Relaxed structures: Zr2IrPtSi2

Films of Zr2IrPtSi2 were cut with (010) or (100) faces. Each has the bulk's composition, and bare surfaces. Indices refer to the conventional cell of the ordered crystal (Pmn21). The in-plane lattice was held at the bulk's, and all atoms relaxed.

The (010) surface of Zr2IrPtSi2 (Pmn21), 13.1 Å film, relaxed in r2SCAN:
24
Lattice="7.4868 0 0 0 3.9203 0 0 0 25.8456" pbc="T T F"
Si 4.397 1.96 6.553
Pt 3.289 0 7.19
Zr 6.104 0 7.797
Zr 1.442 1.96 8.105
Ir 4.264 1.96 9.066
Si 2.833 0 9.549
Si 6.64 1.96 9.675
Ir 0.495 0 10.265
Zr 5.123 0 11.105
Zr 2.41 1.96 11.42
Pt 7.018 1.96 12.232
Si 0.906 0 12.761
Si 4.65 1.96 13.085
Pt 3.274 0 13.613
Zr 6.153 0 14.425
Zr 1.379 1.96 14.74
Ir 4.239 1.96 15.581
Si 2.896 0 16.17
Si 6.576 1.96 16.297
Ir 0.521 0 16.779
Zr 5.185 0 17.741
Zr 2.36 1.96 18.049
Pt 7.033 1.96 18.655
Si 0.654 0 19.292

The (010) surface of Zr2IrPtSi2 (Pmn21), 13.1 Å film, relaxed in PBEsol:
24
Lattice="7.4523 0 0 0 3.8989 0 0 0 25.8456" pbc="T T F"
Si 4.418 1.949 6.582
Pt 3.28 0 7.22
Zr 6.088 0 7.832
Zr 1.42 1.949 8.143
Ir 4.234 1.949 9.079
Si 2.81 0 9.576
Si 6.595 1.949 9.698
Ir 0.483 0 10.286
Zr 5.091 0 11.118
Zr 2.397 1.949 11.433
Pt 6.989 1.949 12.232
Si 0.907 0 12.771
Si 4.634 1.949 13.075
Pt 3.263 0 13.614
Zr 6.123 0 14.413
Zr 1.365 1.949 14.728
Ir 4.209 1.949 15.559
Si 2.869 0 16.148
Si 6.537 1.949 16.27
Ir 0.508 0 16.767
Zr 5.146 0 17.702
Zr 2.362 1.949 18.014
Pt 7.006 1.949 18.626
Si 0.692 0 19.264

The (100) surface of Zr2IrPtSi2 (Pmn21), 7.8 Å film, relaxed in r2SCAN:
24
Lattice="6.6104 0 0 0 7.4868 0 0 0 18.8485" pbc="T T F"
Si 3.525 1.003 6.289
Si 0.262 2.603 6.272
Ir 5.859 0.481 6.599
Pt 2.574 3.214 6.568
Zr 5.174 5.012 6.641
Zr 1.721 6.318 6.63
Ir 0.508 4.332 8.249
Si 3.089 4.549 8.417
Pt 3.834 6.944 8.392
Zr 1.553 1.404 8.499
Zr 4.912 2.3 8.5
Si 6.386 6.761 8.518
Si 0.225 3.018 10.33
Zr 5.058 5.147 10.35
Zr 1.699 6.044 10.349
Si 3.521 0.806 10.432
Pt 2.776 3.2 10.456
Ir 6.103 0.588 10.6
Zr 1.436 1.269 12.208
Zr 4.889 2.574 12.219
Ir 0.751 4.224 12.25
Pt 4.036 6.958 12.28
Si 3.086 4.747 12.559
Si 6.349 6.346 12.576

The (100) surface of Zr2IrPtSi2 (Pmn21), 7.8 Å film, relaxed in PBEsol:
24
Lattice="6.5659 0 0 0 7.4523 0 0 0 18.8485" pbc="T T F"
Si 3.491 1 6.325
Si 0.234 2.599 6.296
Ir 5.828 0.446 6.606
Pt 2.556 3.222 6.58
Zr 1.729 6.28 6.646
Zr 5.158 4.981 6.664
Ir 0.541 4.307 8.277
Si 3.093 4.553 8.431
Pt 3.837 6.926 8.417
Zr 1.534 1.387 8.481
Zr 4.86 2.305 8.488
Si 6.363 6.707 8.536
Si 0.203 2.981 10.313
Si 3.473 0.827 10.417
Pt 2.728 3.2 10.431
Zr 5.032 5.113 10.367
Zr 1.706 6.031 10.361
Ir 6.025 0.581 10.571
Zr 1.408 1.254 12.185
Zr 4.837 2.554 12.203
Ir 0.738 4.173 12.242
Pt 4.01 6.948 12.268
Si 3.075 4.726 12.524
Si 6.332 6.326 12.552
